Relaxed structures: Ba2Sr2MoRuO8

One point defect at a time was put into Ba2Sr2MoRuO8: O vacancy (site 2 of 5); Ba-on-Sr antisite (site 2 of 2); Ba vacancy (site 1 of 2). The perfect cell has 28 atoms. Its lattice was held, and the atoms relaxed.

A neutral O vacancy (site 2 of 5) in Ba2Sr2MoRuO8 (Amm2), 28-atom cell, relaxed in PBE:
27
Lattice="1.9793 1.9793 -6.6413 -0.003 -7.9142 0 -7.9142 -0.003 0" pbc="T T T"
Mo -1.971 -1.971 -6.563
Ba -4.032 -4.032 -4.697
Ba 0.075 0.075 -4.664
Ba 0.061 -4.022 -4.628
O -1.986 -1.986 -4.569
Ba -4.022 0.061 -4.628
O -1.984 -5.932 -4.434
O -5.932 -1.984 -4.434
O -5.965 -5.965 -4.169
O -0.051 -3.913 -2.103
O -3.913 -0.051 -2.103
O -3.93 -3.93 -2.046
Sr -2.076 -5.835 -1.942
Sr -5.835 -2.076 -1.942
Sr -2.079 -2.079 -1.931
Sr -5.848 -5.848 -1.833
Mo -0.009 -0.009 -0.291
O -0.014 -6.004 -0.166
O -6.004 -0.014 -0.166
O -0.012 -1.916 -0.146
O -1.916 -0.012 -0.146
O -3.944 -5.883 -0.025
O -5.883 -3.944 -0.025
O -2.025 -3.941 -0.001
Ru -0.007 -3.948 -0.031
O -3.941 -2.025 -0.001
Ru -3.948 -0.007 -0.031

A neutral Ba-on-Sr antisite (site 2 of 2) in Ba2Sr2MoRuO8 (Amm2), 28-atom cell, relaxed in PBE:
28
Lattice="1.9793 1.9793 -6.6413 -0.003 -7.9142 0 -7.9142 -0.003 0" pbc="T T T"
Ba -3.946 -3.971 -4.674
Ba -3.942 0.013 -4.659
Ba -0.012 0.012 -4.674
O -5.939 -5.937 -4.574
Ba -0.016 -3.972 -4.65
O -1.978 -1.98 -4.574
O -5.927 -1.971 -4.518
O -1.989 -5.945 -4.443
O -3.916 -4.002 -2.05
O -0.049 -4.004 -2.131
O -3.911 0.045 -2.114
O -0.043 0.043 -2.05
Ba -5.936 -1.98 -1.98
Sr -5.941 -5.935 -1.886
Sr -1.981 -5.937 -1.943
Sr -1.976 -1.982 -1.886
O -5.995 -7.889 -0.04
Ru -3.958 -7.914 -0.002
Mo -0.017 -7.901 -0.016
O -0.004 -5.975 -0.03
O -3.959 -5.896 -0.025
O -5.883 -3.986 -0.045
Mo -3.945 -3.972 -0.016
O -2.019 -3.96 -0.03
Ru -0.004 -3.959 -0.014
O -3.931 -2.036 -0.04
O -0.028 -1.924 -0.045
O -1.938 0 -0.025

A neutral Ba vacancy (site 1 of 2) in Ba2Sr2MoRuO8 (Amm2), 28-atom cell, spin-polarized, relaxed in PBE:
27
Lattice="1.9793 1.9793 -6.6413 -0.003 -7.9142 0 -7.9142 -0.003 0" pbc="T T T"
Ru -1.996 -5.951 -6.582
O -4 -5.925 -6.626
Mo -2.032 -1.927 -6.612
O -1.967 -0.041 -6.626
Mo -5.883 1.923 -6.612
O -6.005 -5.873 -4.673
Ba -3.977 -3.931 -4.663
Ba 0.007 -3.949 -4.67
O -1.914 -2.046 -4.673
Ba 0.027 -0.018 -4.663
O -1.879 -5.834 -4.512
O -6.037 -2.081 -4.545
O 0.039 -3.917 -2.072
O -4.001 -3.917 -2.036
Sr -5.903 -1.948 -1.977
O 0.042 -0.042 -2.036
Sr -5.884 -5.996 -1.909
Sr -2.019 -5.975 -1.935
Sr -2.037 -1.925 -1.909
O -3.995 -0.04 -1.941
O 0.012 -5.99 -0.108
O -3.978 -5.887 -0.075
O -2.034 -3.944 -0.108
O -1.929 -0.019 -0.075
O -5.897 -3.968 -0.021
Ru -7.903 -3.947 -0.011
O -0.01 -1.939 -0.021
